Relaxed structures: SiC

In SiC, every Si atom was replaced by Ti, Sn or W. Each began in the structure of SiC, and the atoms and the lattice relaxed within its symmetry.

TiC (P63/mmc), relaxed in LDA (SIESTA):
{"group": "P6_3/mmc", "cell": {"a": 3.559, "c": 4.233}, "sites": [["C", "2d", "1/3", "2/3", 0.75], ["Ti", "2c", "1/3", "2/3", 0.25]]}

WC (P63mc), relaxed in LDA (SIESTA):
{"group": "P6_3mc", "cell": {"a": 3.079, "c": 5.96}, "sites": [["C", "2b", "1/3", "2/3", 0.8527], ["W", "2b", "1/3", "2/3", 0.5223]]}
